Relaxed structures: HfZrO4

Films of HfZrO4 with (100) faces were cut to different thicknesses. Each has the bulk's composition, and bare surfaces. The in-plane lattice was held at the bulk's, and all atoms relaxed.

The (100) surface of HfZrO4 (I-4m2), 4.0 Å film, relaxed in PBE (VASP):
12
Lattice="4.0184 0 0 0 10.6771 0 0 0 15.0091" pbc="T T F"
O 0 0.747 6.275
O 2.009 7.281 6.425
O 2.009 3.145 6.535
O 0 4.834 6.678
Hf 0 2.671 6.797
Zr 2.009 5.345 6.941
Zr 0 0.007 8.068
Hf 2.009 8.01 8.212
O 2.009 10.173 8.332
O 0 8.483 8.474
O 0 1.942 8.584
O 2.009 6.086 8.734
